Relaxed structures: Pb2AlNbO6

In Pb2AlNbO6, every Pb atom was replaced by Ca or Ba. Each began in the structure of Pb2AlNbO6, and the atoms and the lattice relaxed within its symmetry.

Ba2AlNbO6 (P4/mmm), held on the lattice of Pb2AlNbO6, relaxed in PBE (Quantum ESPRESSO):
{"group": "P4/mmm", "cell": {"a": 3.986, "c": 7.899}, "sites": [["Al", "1a", 0, 0, 0], ["Ba", "2h", 0.5, 0.5, 0.2275], ["Nb", "1b", 0, 0, 0.5], ["O", "2e", 0, 0.5, 0.5], ["O", "2f", 0, 0.5, 0], ["O", "2g", 0, 0, 0.2517]]}
